Relaxed structures: NbS

In NbS, every Nb atom was replaced by V, Ta or W. Each began in the structure of NbS, and the atoms and the lattice relaxed within its symmetry.

VS (P-6m2), relaxed in r2SCAN-L (VASP):
{"group": "P-6m2", "cell": {"a": 3.152, "c": 3.084}, "sites": [["S", "1b", 0, 0, 0.5], ["V", "1e", "2/3", "1/3", 0]]}

TaS (P-6m2), relaxed in r2SCAN (VASP):
{"group": "P-6m2", "cell": {"a": 3.269, "c": 3.322}, "sites": [["S", "1b", 0, 0, 0.5], ["Ta", "1e", "2/3", "1/3", 0]]}

TaS (P-6m2), relaxed in PBEsol (VASP):
{"group": "P-6m2", "cell": {"a": 3.239, "c": 3.308}, "sites": [["S", "1b", 0, 0, 0.5], ["Ta", "1e", "2/3", "1/3", 0]]}

TaS (P-6m2), relaxed in LDA (GPAW):
{"group": "P-6m2", "cell": {"a": 3.222, "c": 3.276}, "sites": [["S", "1b", 0, 0, 0.5], ["Ta", "1e", "2/3", "1/3", 0]]}

TaS (P-6m2), relaxed in r2SCAN-L (VASP):
{"group": "P-6m2", "cell": {"a": 3.269, "c": 3.348}, "sites": [["S", "1b", 0, 0, 0.5], ["Ta", "1e", "2/3", "1/3", 0]]}

WS (P-6m2), relaxed in r2SCAN (VASP):
{"group": "P-6m2", "cell": {"a": 3.142, "c": 3.374}, "sites": [["S", "1b", 0, 0, 0.5], ["W", "1e", "2/3", "1/3", 0]]}

WS (P-6m2), relaxed in PBEsol (VASP):
{"group": "P-6m2", "cell": {"a": 3.088, "c": 3.415}, "sites": [["S", "1b", 0, 0, 0.5], ["W", "1e", "2/3", "1/3", 0]]}

WS (P-6m2), relaxed in LDA (GPAW):
{"group": "P-6m2", "cell": {"a": 3.077, "c": 3.37}, "sites": [["S", "1b", 0, 0, 0.5], ["W", "1e", "2/3", "1/3", 0]]}

WS (P-6m2), relaxed in r2SCAN-L (VASP):
{"group": "P-6m2", "cell": {"a": 3.125, "c": 3.448}, "sites": [["S", "1b", 0, 0, 0.5], ["W", "1e", "2/3", "1/3", 0]]}

VS (P-6m2), held on the lattice of NbS, relaxed in r2SCAN (VASP):
{"group": "P-6m2", "cell": {"a": 3.298, "c": 3.312}, "sites": [["S", "1b", 0, 0, 0.5], ["V", "1e", "2/3", "1/3", 0]]}

VS (P-6m2), held on the lattice of NbS, relaxed in PBEsol (VASP):
{"group": "P-6m2", "cell": {"a": 3.263, "c": 3.286}, "sites": [["S", "1b", 0, 0, 0.5], ["V", "1e", "2/3", "1/3", 0]]}

VS (P-6m2), held on the lattice of NbS, relaxed in LDA (GPAW):
{"group": "P-6m2", "cell": {"a": 3.244, "c": 3.259}, "sites": [["S", "1b", 0, 0, 0.5], ["V", "1e", "2/3", "1/3", 0]]}

VS (P-6m2), held on the lattice of NbS, relaxed in r2SCAN-L (VASP):
{"group": "P-6m2", "cell": {"a": 3.304, "c": 3.328}, "sites": [["S", "1b", 0, 0, 0.5], ["V", "1e", "2/3", "1/3", 0]]}
